Relaxed structures: AlBN2

The outermost plane of N on both faces of a (11-20) film of AlBN2 was replaced by P, As or Sb. The film has 20 atoms in its cell. They relaxed, at the in-plane lattice that an earlier step gave it.

A (11-20) film of AlBN2, about 7 Å thick, relaxed in PBE (VASP):
20
Lattice="4.6875 0 0 0 4.9733 0 0 0 18.7404" pbc="T T F"
N 3.218 4.15 6.366
Al 2.318 2.594 6.496
N 0.544 2.618 6.839
B 4.528 3.938 6.922
Al 2.358 4.954 7.824
N 3.069 1.656 7.866
B 4.616 1.684 7.984
N 0.435 4.962 7.983
N 0.394 2.407 9.37
Al 2.311 2.464 9.37
N 3.041 4.159 9.37
B 4.583 4.166 9.37
B 4.616 1.684 10.756
N 0.435 4.962 10.758
N 3.069 1.656 10.875
Al 2.358 4.954 10.916
B 4.528 3.938 11.819
N 0.544 2.618 11.901
Al 2.318 2.594 12.245
N 3.218 4.15 12.374

A (11-20) film of AlBN2, about 7 Å thick, with P for the outermost N, relaxed in PBE (VASP):
20
Lattice="4.6875 0 0 0 4.9733 0 0 0 19.0118" pbc="T T F"
P 3.204 4.399 5.789
Al 2.281 2.37 6.458
N 0.528 2.593 7
B 4.681 3.965 7.019
N 3.049 1.672 8.005
Al 2.352 4.932 7.957
B 4.587 1.716 8.138
N 0.427 4.932 8.144
N 0.371 2.414 9.506
Al 2.286 2.459 9.506
N 3.037 4.149 9.506
B 4.585 4.131 9.506
B 4.587 1.716 10.874
N 0.427 4.932 10.867
N 3.049 1.672 11.007
Al 2.352 4.932 11.055
N 0.528 2.593 12.012
B 4.681 3.965 11.993
Al 2.281 2.37 12.554
P 3.204 4.399 13.223

A (11-20) film of AlBN2, about 7 Å thick, with As for the outermost N, relaxed in PBE (VASP):
20
Lattice="4.6875 0 0 0 4.9733 0 0 0 19.0118" pbc="T T F"
As 3.197 4.454 5.64
Al 2.266 2.315 6.418
N 0.517 2.587 6.994
B 0.033 3.969 7.021
N 3.043 1.676 8.002
Al 2.359 4.929 7.956
B 4.578 1.726 8.138
N 0.43 4.925 8.152
N 0.367 2.419 9.506
Al 2.284 2.457 9.506
N 3.039 4.146 9.506
B 4.588 4.125 9.506
B 4.578 1.726 10.874
N 0.43 4.925 10.86
N 3.043 1.676 11.01
Al 2.359 4.929 11.055
N 0.517 2.587 12.018
B 0.033 3.969 11.991
Al 2.266 2.315 12.594
As 3.197 4.454 13.372

A (11-20) film of AlBN2, about 7 Å thick, with Sb for the outermost N, relaxed in PBE (VASP):
20
Lattice="4.6875 0 0 0 4.9733 0 0 0 19.0118" pbc="T T F"
Sb 3.206 4.546 5.367
Al 2.229 2.231 6.361
N 0.496 2.577 6.985
B 0.096 3.976 7.015
N 3.03 1.681 7.996
Al 2.371 4.924 7.958
B 4.563 1.747 8.138
N 0.435 4.908 8.164
N 0.359 2.424 9.506
Al 2.277 2.452 9.506
N 3.042 4.141 9.506
B 4.597 4.116 9.506
N 0.435 4.908 10.848
B 4.563 1.747 10.874
N 3.03 1.681 11.016
Al 2.371 4.924 11.054
N 0.496 2.577 12.026
B 0.096 3.976 11.996
Al 2.229 2.231 12.651
Sb 3.206 4.546 13.644
